Relaxed structures: PtBi2

Biaxial strain was applied to PtBi2 in the (0001) plane. Positive strain is tensile. The atoms and the rest of the lattice relaxed, so that the only stress is the imposed one.

PtBi2 (P31m), -1% biaxial strain in the (0001) plane, relaxed in PBE (Quantum ESPRESSO):
{"group": "P31m", "cell": {"a": 6.61, "c": 6.395}, "sites": [["Bi", "1a", 0, 0, 0.6579], ["Bi", "2b", "1/3", "2/3", 0.7859], ["Bi", "3c", 0, 0.392, 0.2708], ["Pt", "3c", 0, 0.74, 0.9999]]}

PtBi2 (P31m), -2% biaxial strain in the (0001) plane, relaxed in PBE (Quantum ESPRESSO):
{"group": "P31m", "cell": {"a": 6.544, "c": 6.481}, "sites": [["Bi", "1a", 0, 0, 0.659], ["Bi", "2b", "1/3", "2/3", 0.7854], ["Bi", "3c", 0, 0.3923, 0.2709], ["Pt", "3c", 0, 0.7402, 0.9998]]}

PtBi2 (P31m), -3% biaxial strain in the (0001) plane, relaxed in PBE (Quantum ESPRESSO):
{"group": "P31m", "cell": {"a": 6.477, "c": 6.57}, "sites": [["Bi", "1a", 0, 0, 0.6604], ["Bi", "2b", "1/3", "2/3", 0.7846], ["Bi", "3c", 0, 0.3922, 0.271], ["Pt", "3c", 0, 0.74, 0.9997]]}

PtBi2 (P31m), -3% biaxial strain in the (0001) plane, other dimensions held, relaxed in PBE (Quantum ESPRESSO):
{"group": "P31m", "cell": {"a": 6.477, "c": 6.312}, "sites": [["Bi", "1a", 0, 0, 0.6485], ["Bi", "2b", "1/3", "2/3", 0.7787], ["Bi", "3c", 0, 0.3937, 0.2789], ["Pt", "3c", 0, 0.7409, 0.9996]]}
